Relaxed structures: Ba2Ti2O5S

In Ba2Ti2O5S, every Ti atom was replaced by Ge, Sn or Hf. Each began in the structure of Ba2Ti2O5S, and the atoms and the lattice relaxed within its symmetry.

Ba2Hf2O5S (Pmm2), held on the lattice of Ba2Ti2O5S, relaxed in PBE (VASP):
{"group": "Pmm2", "cell": {"a": 4.519, "b": 7.858, "c": 4.407}, "sites": [["Ba", "2h", 0.5, 0.2317, 0.5898], ["Hf", "1a", 0, 0, 0.097], ["Hf", "1b", 0, 0.5, 0.126], ["O", "1a", 0, 0, 0.5562], ["O", "1b", 0, 0.5, 0.5657], ["O", "1c", 0.5, 0, 0.0807], ["O", "2g", 0, 0.2485, 0.0319], ["S", "1d", 0.5, 0.5, 0.051]]}
